Computed properties of In3AlS4 (I-42m)

In3AlS4 was built from In3GaTe4 (I-42m; itself made from InTe by substitution) by replacing Te by Se, then replacing Ga by Al, then replacing Se by S.

Structure relaxed by PBEsol in the program VASP. Also run on that structure: mBJ (VASP). Relaxed separately: the machine-learned potential PET-OMat-S.

Computing times, on virtual CPUs of a shared server
Method | k-points | One run
PBEsol (VASP) | 7×7×7 | 3.6 min on 2 CPUs
mBJ (VASP) | 7×7×7 | 5 min on 2 CPUs
PET-OMat-S | n/a | under 1 s on 1 CPU
One run is the wall time to compute the 8-atom cell from scratch, at fixed geometry with those k-points, plus any analysis of its bands, orbitals and charges, which differs between methods.

A machine-learned potential finds that this structure, once disturbed, distorts and gains at least 25 meV per atom. The formation energy's elemental references include the S8 molecule.

data_In3AlS4
_symmetry_space_group_name_H-M 'I-42m'
_symmetry_Int_Tables_number 121
_cell_length_a 7.693
_cell_length_b 7.693
_cell_length_c 6.273
_cell_angle_alpha 90
_cell_angle_beta 90
_cell_angle_gamma 90
loop_
_atom_site_label
_atom_site_fract_x
_atom_site_fract_y
_atom_site_fract_z
Al1 0 0 0
In1 0 0.5 0
In2 0 0 0.5
S1 0.1645 0.1645 0.2258

Al has 4 S at 2.28 Å.

Band gap (eV): PBEsol gives 0.04, mBJ gives 0.55
Formation energy (eV/atom): PBEsol gives −0.610, PET-OMat-S gives −0.626
Volume per atom (Å³): PBEsol gives 23.20, PET-OMat-S gives 25.19

The PBEsol gap is so narrow that the bands may be crossed or inverted.

At 0 K, PET-OMat-S finds it unstable, with imaginary vibration at the zone centre (down to 47i cm⁻¹).